Relaxed structures: Ta5Ge3

Biaxial strain was applied to Ta5Ge3 in the (001) plane. Positive strain is tensile. The atoms and the rest of the lattice relaxed, so that the only stress is the imposed one.

Ta5Ge3 (I4/mcm), relaxed in PBEsol (Quantum ESPRESSO):
{"group": "I4/mcm", "cell": {"a": 6.601, "c": 11.97}, "sites": [["Ge", "4a", 0, 0, 0.25], ["Ge", "8h", 0.1363, 0.3637, 0], ["Ta", "4c", 0, 0, 0], ["Ta", "16l", 0.1606, 0.3394, 0.3459]]}

Ta5Ge3 (I4/mcm), +1.2% biaxial strain in the (001) plane, relaxed in PBEsol (Quantum ESPRESSO):
{"group": "I4/mcm", "cell": {"a": 6.68, "c": 11.85}, "sites": [["Ge", "4a", 0, 0, 0.25], ["Ge", "8h", 0.1367, 0.3633, 0], ["Ta", "4c", 0, 0, 0], ["Ta", "16l", 0.1603, 0.3397, 0.3463]]}

Ta5Ge3 (I4/mcm), +2.4% biaxial strain in the (001) plane, relaxed in PBEsol (Quantum ESPRESSO):
{"group": "I4/mcm", "cell": {"a": 6.76, "c": 11.735}, "sites": [["Ge", "4a", 0, 0, 0.25], ["Ge", "8h", 0.1371, 0.3629, 0], ["Ta", "4c", 0, 0, 0], ["Ta", "16l", 0.1599, 0.3401, 0.3468]]}

Ta5Ge3 (I4/mcm), +3.6% biaxial strain in the (001) plane, relaxed in PBEsol (Quantum ESPRESSO):
{"group": "I4/mcm", "cell": {"a": 6.839, "c": 11.628}, "sites": [["Ge", "4a", 0, 0, 0.25], ["Ge", "8h", 0.1376, 0.3624, 0], ["Ta", "4c", 0, 0, 0], ["Ta", "16l", 0.1596, 0.3404, 0.3471]]}

Ta5Ge3 (I4/mcm), +3.6% biaxial strain in the (001) plane, other dimensions held, relaxed in PBEsol (Quantum ESPRESSO):
{"group": "I4/mcm", "cell": {"a": 6.839, "c": 11.97}, "sites": [["Ge", "4a", 0, 0, 0.25], ["Ge", "8h", 0.1376, 0.3624, 0], ["Ta", "4c", 0, 0, 0], ["Ta", "16l", 0.1597, 0.3403, 0.3467]]}
